Relaxed structures: Rb2SbSnH

In Rb2SbSnH, a fraction x of the Sb atoms was replaced by As. Every composition used one cell of 10 atoms with 2 of these sites, and the atoms and the lattice relaxed.

Rb2SbSnH (P21/m), relaxed in PBEsol (VASP):
{"group": "P2_1/m", "cell": {"a": 7.09, "b": 4.449, "c": 11.056, "beta": 102.18}, "sites": [["H", "2e", 0.4288, 0.75, 0.2095], ["Rb", "2e", 0.2027, 0.75, 0.4111], ["Rb", "2e", 0.2908, 0.25, 0.0666], ["Sb", "2e", 0.1619, 0.75, 0.7945], ["Sn", "2e", 0.3307, 0.25, 0.6862]]}

Rb2SbSnH (P21/m), relaxed in r2SCAN (VASP):
{"group": "P2_1/m", "cell": {"a": 7.176, "b": 4.494, "c": 11.221, "beta": 102.06}, "sites": [["H", "2e", 0.434, 0.75, 0.2094], ["Rb", "2e", 0.2032, 0.75, 0.4116], ["Rb", "2e", 0.291, 0.25, 0.0663], ["Sb", "2e", 0.1618, 0.75, 0.7939], ["Sn", "2e", 0.3302, 0.25, 0.6879]]}

Rb4SbAsSn2H2 (Pm), relaxed in PBEsol (VASP):
{"group": "Pm", "cell": {"a": 6.995, "b": 4.31, "c": 11.011, "beta": 102.16}, "sites": [["As", "1b", 0.1681, 0.5, 0.796], ["H", "1a", 0.5675, 0, 0.792], ["H", "1b", 0.4241, 0.5, 0.2126], ["Rb", "1a", 0.29, 0, 0.0544], ["Rb", "1a", 0.7995, 0, 0.5979], ["Rb", "1b", 0.2044, 0.5, 0.4114], ["Rb", "1b", 0.718, 0.5, 0.9283], ["Sb", "1a", 0.8406, 0, 0.2011], ["Sn", "1a", 0.3177, 0, 0.6927], ["Sn", "1b", 0.6702, 0.5, 0.3137]]}

Rb4SbAsSn2H2 (Pm), relaxed in r2SCAN (VASP):
{"group": "Pm", "cell": {"a": 7.076, "b": 4.347, "c": 11.165, "beta": 101.98}, "sites": [["As", "1b", 0.1677, 0.5, 0.7954], ["H", "1a", 0.5612, 0, 0.7924], ["H", "1b", 0.4295, 0.5, 0.2127], ["Rb", "1a", 0.2904, 0, 0.054], ["Rb", "1a", 0.7989, 0, 0.5979], ["Rb", "1b", 0.2052, 0.5, 0.4113], ["Rb", "1b", 0.7184, 0.5, 0.9283], ["Sb", "1a", 0.8408, 0, 0.2016], ["Sn", "1a", 0.3165, 0, 0.6942], ["Sn", "1b", 0.6713, 0.5, 0.3121]]}

Rb2AsSnH (P21/m), relaxed in PBEsol (VASP):
{"group": "P2_1/m", "cell": {"a": 6.914, "b": 4.172, "c": 10.932, "beta": 102.04}, "sites": [["As", "2e", 0.1632, 0.75, 0.7998], ["H", "2e", 0.4307, 0.75, 0.2085], ["Rb", "2e", 0.2039, 0.75, 0.4012], ["Rb", "2e", 0.2817, 0.25, 0.0583], ["Sn", "2e", 0.3158, 0.25, 0.6933]]}
